Relaxed structures: SnSi6

One point defect at a time was put into SnSi6: Si vacancy (site 2 of 6); Si vacancy (site 5 of 6); H interstitial. The perfect cell has 42 atoms. Its lattice was held, and the atoms relaxed.

SnSi6 (C2/m), relaxed in r2SCAN:
{"group": "C2/m", "cell": {"a": 6.857, "b": 3.96, "c": 22.821, "beta": 95.75}, "sites": [["Si", "4i", 0.0173, 0.5, 0.5519], ["Si", "4i", 0.093, 0, 0.2788], ["Si", "4i", 0.1268, 0.5, 0.8806], ["Si", "4i", 0.1612, 0.5, 0.9836], ["Si", "4i", 0.1949, 0, 0.5847], ["Si", "4i", 0.2295, 0, 0.6886], ["Sn", "4i", 0.0548, 0, 0.1645]]}

A neutral Si vacancy (site 2 of 6) in SnSi6 (C2/m), 42-atom cell, relaxed in r2SCAN:
41
Lattice="5.9382 -3.4284 0.0002 5.9389 3.4297 0.0001 -1.9789 1.1425 22.7063" pbc="T T T"
Si 5.939 -1.153 0.453
Si 1.989 -1.139 0.453
Si 3.955 2.289 0.451
Si 5.941 -1.155 2.814
Si 1.991 -1.139 2.814
Si 3.959 2.287 2.812
Sn 3.991 0.014 3.919
Sn 7.896 0.013 3.91
Sn 5.943 3.395 3.919
Si 4.058 0.055 6.531
Si 7.832 0.051 6.519
Si 5.941 3.316 6.531
Si 3.961 -2.287 7.064
Si 1.982 1.142 7.064
Si 5.93 1.148 8.981
Si 3.954 -2.284 9.397
Si 1.976 1.146 9.397
Si 5.934 -1.087 10.026
Si 3.999 2.263 10.03
Si 7.868 2.263 10.026
Si 5.935 -1.105 12.415
Si 3.986 2.271 12.417
Si 7.885 2.271 12.415
Si -0.003 0.017 13.185
Si 3.943 -0.006 13.185
Si 7.928 -0.005 13.185
Si -0.001 0.01 15.571
Si 3.95 -0.004 15.571
Si 7.925 -0.003 15.571
Si 1.979 1.145 16.342
Si 5.937 1.145 16.319
Si 9.896 1.144 16.342
Sn 5.937 1.145 18.95
Sn 1.984 1.144 18.966
Sn 9.899 1.14 18.966
Si 5.94 -1.14 20.021
Si 3.963 2.284 20.036
Si 7.917 2.284 20.021
Si 5.941 -1.142 22.382
Si 3.963 2.284 22.401
Si 7.919 2.285 22.382

A neutral Si vacancy (site 2 of 6) in SnSi6 (C2/m), 42-atom cell, relaxed in PBEsol:
41
Lattice="5.9181 -3.4168 0.0006 5.9181 3.4169 0.0003 -1.9711 1.138 22.6692" pbc="T T T"
Si 5.919 -1.154 0.491
Si 1.986 -1.132 0.49
Si 3.938 2.282 0.489
Si 5.921 -1.166 2.86
Si 1.998 -1.128 2.86
Si 3.933 2.285 2.858
Sn 3.993 0.023 4.003
Sn 7.855 0.021 3.993
Sn 5.922 3.364 4.003
Si 4.107 0.09 6.63
Si 7.738 0.088 6.618
Si 5.921 3.232 6.63
Si 1.975 1.139 7.07
Si 9.865 1.137 7.071
Si 5.91 1.144 8.605
Si 3.942 -2.276 9.396
Si 1.969 1.141 9.396
Si 5.914 -1.031 9.945
Si 4.032 2.228 9.949
Si 7.795 2.228 9.945
Si 5.915 -1.086 12.338
Si 3.986 2.255 12.342
Si 7.844 2.254 12.338
Si -0.002 0.026 13.12
Si 3.922 -0.011 13.12
Si 7.908 -0.01 13.121
Si 0.001 0.015 15.512
Si 3.933 -0.008 15.512
Si 7.902 -0.006 15.513
Si 1.974 1.14 16.297
Si 5.916 1.14 16.259
Si 9.863 1.137 16.298
Sn 1.981 1.141 18.926
Sn 5.915 1.141 18.898
Sn 9.866 1.131 18.926
Si 5.921 -1.134 20.002
Si 3.953 2.273 20.03
Si 7.888 2.273 20.002
Si 5.922 -1.138 22.37
Si 3.952 2.274 22.405
Si 7.892 2.274 22.37

A neutral Si vacancy (site 5 of 6) in SnSi6 (C2/m), 42-atom cell, relaxed in r2SCAN:
41
Lattice="5.9382 -3.4284 0.0002 5.9389 3.4297 0.0001 -1.9789 1.1425 22.7063" pbc="T T T"
Si 5.939 -1.152 0.395
Si 1.989 -1.138 0.395
Si 3.955 2.289 0.394
Si 5.941 -1.154 2.757
Si 1.991 -1.139 2.757
Si 3.958 2.287 2.754
Sn 3.99 0.015 3.862
Sn 7.896 0.013 3.853
Sn 5.942 3.395 3.862
Si 4.058 0.055 6.474
Si 7.832 0.05 6.461
Si 5.941 3.317 6.474
Si 3.961 -2.287 7.006
Si 1.982 1.142 7.006
Si 5.931 1.148 8.923
Si 3.955 -2.284 9.339
Si 1.976 1.146 9.339
Si 5.934 -1.087 9.969
Si 3.999 2.263 9.972
Si 7.868 2.263 9.969
Si 5.936 -1.105 12.357
Si 3.987 2.271 12.36
Si 7.885 2.271 12.357
Si -0.002 0.017 13.127
Si 3.943 -0.006 13.127
Si 7.928 -0.005 13.127
Si -0.001 0.01 15.513
Si 3.95 -0.004 15.513
Si 7.925 -0.003 15.514
Si 1.98 1.144 16.285
Si 5.937 1.145 16.261
Si 9.897 1.144 16.285
Sn 1.984 1.144 18.909
Sn 5.937 1.145 18.892
Sn 9.899 1.14 18.909
Si 5.94 -1.14 19.964
Si 3.963 2.284 19.978
Si 7.917 2.284 19.964
Si 5.941 -1.142 22.324
Si 3.963 2.284 22.343
Si 7.919 2.285 22.324

A neutral Si vacancy (site 5 of 6) in SnSi6 (C2/m), 42-atom cell, relaxed in PBEsol:
41
Lattice="5.9181 -3.4168 0.0006 5.9181 3.4169 0.0003 -1.9711 1.138 22.6692" pbc="T T T"
Si 5.919 -1.154 0.433
Si 1.986 -1.132 0.433
Si 3.938 2.282 0.432
Si 5.92 -1.166 2.803
Si 1.997 -1.127 2.803
Si 3.932 2.286 2.801
Sn 3.993 0.023 3.946
Sn 7.854 0.022 3.937
Sn 5.922 3.364 3.946
Si 4.104 0.09 6.574
Si 7.738 0.088 6.562
Si 5.92 3.234 6.574
Si 1.975 1.139 7.015
Si 9.864 1.137 7.015
Si 5.911 1.143 8.537
Si 3.942 -2.277 9.34
Si 1.97 1.141 9.34
Si 5.915 -1.03 9.887
Si 4.034 2.227 9.89
Si 7.795 2.226 9.887
Si 5.916 -1.086 12.281
Si 3.987 2.254 12.284
Si 7.844 2.254 12.281
Si -0.001 0.026 13.062
Si 3.922 -0.012 13.062
Si 7.909 -0.01 13.063
Si 0.001 0.015 15.454
Si 3.933 -0.008 15.454
Si 7.902 -0.007 15.455
Si 1.975 1.14 16.239
Si 5.917 1.14 16.201
Si 9.864 1.137 16.24
Sn 5.915 1.141 18.84
Sn 1.981 1.141 18.868
Sn 9.866 1.131 18.868
Si 5.921 -1.134 19.945
Si 7.888 2.273 19.945
Si 3.953 2.274 19.972
Si 5.922 -1.138 22.313
Si 3.951 2.275 22.348
Si 7.892 2.274 22.313

A neutral H interstitial in SnSi6 (C2/m), 42-atom cell, relaxed in r2SCAN:
43
Lattice="5.9382 -3.4284 0.0002 5.9389 3.4297 0.0001 -1.9789 1.1425 22.7063" pbc="T T T"
Si 5.947 -1.365 0.35
Si 7.909 2.065 0.349
Si 3.958 2.02 0.428
Si 5.949 -1.283 2.685
Si 3.959 2.12 2.75
Si 7.908 2.147 2.685
Sn 3.96 -0.163 3.738
Sn 7.914 -0.125 3.726
Sn 5.941 3.302 3.727
Si 3.961 -0.081 6.321
Si 7.918 -0.066 6.313
Si 5.939 3.361 6.314
Si 1.981 1.08 7.039
Si 5.938 1.081 7.047
Si 9.898 1.077 7.057
Si 1.98 1.121 9.39
Si 5.938 1.122 9.402
Si 9.897 1.118 9.408
Si 5.942 -1.16 10.137
Si 3.956 2.267 10.141
Si 7.917 2.277 10.138
Si 1.979 -1.104 12.491
Si 5.945 -1.118 12.489
Si 3.954 2.31 12.492
Si -0.013 0.029 13.231
Si 3.972 0.029 13.232
Si 7.918 0.051 13.223
Si -0.022 0.072 15.585
Si 3.98 0.071 15.586
Si 7.917 0.106 15.571
Si 1.979 1.234 16.188
Si 3.948 -2.197 16.367
Si 5.948 1.233 16.366
Sn 1.98 1.234 18.749
Sn 3.926 -2.164 18.991
Sn 5.975 1.267 18.99
Si 5.994 -1.094 19.969
Si 3.906 2.333 19.969
Si 1.982 -0.975 20.153
H 1.988 0.37 20.984
Si 0.027 2.066 22.311
Si 3.933 2.066 22.311
Si 7.918 2.001 22.44

A neutral H interstitial in SnSi6 (C2/m), 42-atom cell, relaxed in PBEsol:
43
Lattice="5.9181 -3.4168 0.0006 5.9181 3.4169 0.0003 -1.9711 1.138 22.6692" pbc="T T T"
Si 5.932 -1.395 0.333
Si 7.876 2.023 0.333
Si 3.945 1.978 0.418
Si 5.932 -1.282 2.666
Si 3.944 2.109 2.737
Si 7.877 2.137 2.666
Sn 3.946 -0.18 3.741
Sn 7.887 -0.134 3.736
Sn 5.92 3.281 3.736
Si 3.949 -0.086 6.32
Si 7.891 -0.07 6.316
Si 5.918 3.345 6.316
Si 1.976 1.071 7.033
Si 5.918 1.072 7.044
Si 9.864 1.068 7.056
Si 1.974 1.115 9.381
Si 5.917 1.115 9.397
Si 9.862 1.111 9.405
Si 5.924 -1.159 10.121
Si 3.942 2.256 10.126
Si 7.89 2.268 10.123
Si 1.973 -1.098 12.473
Si 5.927 -1.116 12.47
Si 3.939 2.3 12.473
Si -0.014 0.03 13.203
Si 3.963 0.028 13.204
Si 7.892 0.053 13.194
Si 7.89 0.114 15.54
Si -0.028 0.072 15.554
Si 3.974 0.07 15.554
Si 1.974 1.231 16.131
Si 3.935 -2.185 16.34
Si 5.929 1.233 16.338
Sn 1.977 1.251 18.682
Sn 3.894 -2.13 18.959
Sn 5.976 1.288 18.957
Si 5.98 -1.078 19.928
Si 3.89 2.338 19.93
Si 1.975 -0.903 20.142
H 1.971 0.451 21.034
Si 0.036 2.02 22.259
Si 3.912 2.02 22.26
Si 7.892 1.963 22.404
